Relaxed structures: TaSi5C6

In TaSi5C6, one C atom in 24 (site 3 of 6) was replaced by B, N or P. All runs used one cell of 48 atoms, in which the atoms and the lattice relaxed.

B substituting for C (site 3 of 6) in TaSi5C6 (P3m1), 1 in 24, relaxed in PBE:
{"group": "P3m1", "cell": {"a": 6.293, "c": 15.739}, "sites": [["B", "1a", 0, 0, 0.7057], ["C", "1a", 0, 0, 0.0272], ["C", "1b", "1/3", "2/3", 0.3815], ["C", "1b", "1/3", "2/3", 0.866], ["C", "1c", "2/3", "1/3", 0.2237], ["C", "1c", "2/3", "1/3", 0.5444], ["C", "3d", 0.0004, 0.5002, 0.7052], ["C", "3d", 0.0013, 0.5007, 0.028], ["C", "3d", 0.1662, 0.3324, 0.2236], ["C", "3d", 0.1682, 0.3364, 0.5426], ["C", "3d", 0.3335, 0.1668, 0.3829], ["C", "3d", 0.3359, 0.1679, 0.8678], ["Si", "1a", 0, 0, 0.8293], ["Si", "1b", "1/3", "2/3", 0.5039], ["Si", "1b", "1/3", "2/3", 0.9879], ["Si", "1c", "2/3", "1/3", 0.3453], ["Si", "1c", "2/3", "1/3", 0.667], ["Si", "3d", 0.1665, 0.3331, 0.3452], ["Si", "3d", 0.1684, 0.3368, 0.6657], ["Si", "3d", 0.3329, 0.1664, 0.506], ["Si", "3d", 0.3342, 0.1671, 0.9888], ["Si", "3d", 0.5003, 0.0005, 0.8267], ["Ta", "1a", 0, 0, 0.1636], ["Ta", "3d", 0.0006, 0.5003, 0.164]]}

N substituting for C (site 3 of 6) in TaSi5C6 (P3m1), 1 in 24, relaxed in PBE:
{"group": "P3m1", "cell": {"a": 6.256, "c": 15.725}, "sites": [["C", "1a", 0, 0, 0.0243], ["C", "1b", "1/3", "2/3", 0.3854], ["C", "1b", "1/3", "2/3", 0.8648], ["C", "1c", "2/3", "1/3", 0.225], ["C", "1c", "2/3", "1/3", 0.5451], ["C", "3d", 0.1654, 0.3308, 0.5461], ["C", "3d", 0.1668, 0.3337, 0.2252], ["C", "3d", 0.3326, 0.1663, 0.8636], ["C", "3d", 0.3332, 0.1666, 0.3845], ["C", "3d", 0.5001, 0.0002, 0.024], ["C", "3d", 0.5005, 0.0011, 0.7055], ["N", "1a", 0, 0, 0.7049], ["Si", "1a", 0, 0, 0.8303], ["Si", "1b", "1/3", "2/3", 0.506], ["Si", "1b", "1/3", "2/3", 0.9891], ["Si", "1c", "2/3", "1/3", 0.3442], ["Si", "1c", "2/3", "1/3", 0.6656], ["Si", "3d", 0.0009, 0.5004, 0.8281], ["Si", "3d", 0.1667, 0.3333, 0.3443], ["Si", "3d", 0.1693, 0.3387, 0.6655], ["Si", "3d", 0.333, 0.1665, 0.9894], ["Si", "3d", 0.3339, 0.167, 0.5047], ["Ta", "1a", 0, 0, 0.1647], ["Ta", "3d", 0.5001, 0.0002, 0.1642]]}

P substituting for C (site 3 of 6) in TaSi5C6 (P3m1), 1 in 24, relaxed in PBE:
{"group": "P3m1", "cell": {"a": 6.315, "c": 15.85}, "sites": [["C", "1a", 0, 0, 0.023], ["C", "1b", "1/3", "2/3", 0.3805], ["C", "1b", "1/3", "2/3", 0.8659], ["C", "1c", "2/3", "1/3", 0.2247], ["C", "1c", "2/3", "1/3", 0.5439], ["C", "3d", 0.0016, 0.5008, 0.0271], ["C", "3d", 0.1654, 0.3307, 0.224], ["C", "3d", 0.1685, 0.337, 0.5412], ["C", "3d", 0.3334, 0.1667, 0.383], ["C", "3d", 0.3401, 0.17, 0.8688], ["C", "3d", 0.5005, 0.001, 0.705], ["P", "1a", 0, 0, 0.7103], ["Si", "1a", 0, 0, 0.8498], ["Si", "1b", "1/3", "2/3", 0.4989], ["Si", "1b", "1/3", "2/3", 0.9908], ["Si", "1c", "2/3", "1/3", 0.3432], ["Si", "1c", "2/3", "1/3", 0.6644], ["Si", "3d", 0.0009, 0.5005, 0.8289], ["Si", "3d", 0.1661, 0.3322, 0.3425], ["Si", "3d", 0.183, 0.366, 0.66], ["Si", "3d", 0.3343, 0.1672, 0.5029], ["Si", "3d", 0.3381, 0.169, 0.993], ["Ta", "1a", 0, 0, 0.1635], ["Ta", "3d", 0.0006, 0.5003, 0.1657]]}
